Relaxed structures: ScB2

In ScB2, every Sc atom was replaced by Y or Hf. Each began in the structure of ScB2, and the atoms and the lattice relaxed within its symmetry.

YB2 (P6/mmm), held on the lattice of ScB2, relaxed in PBEsol (Quantum ESPRESSO):
{"group": "P6/mmm", "cell": {"a": 3.127, "c": 3.483}, "sites": [["B", "2d", "1/3", "2/3", 0.5], ["Y", "1a", 0, 0, 0]]}

YB2 (P6/mmm), held on the lattice of ScB2, relaxed in PBE (VASP):
{"group": "P6/mmm", "cell": {"a": 3.145, "c": 3.525}, "sites": [["B", "2d", "1/3", "2/3", 0.5], ["Y", "1a", 0, 0, 0]]}
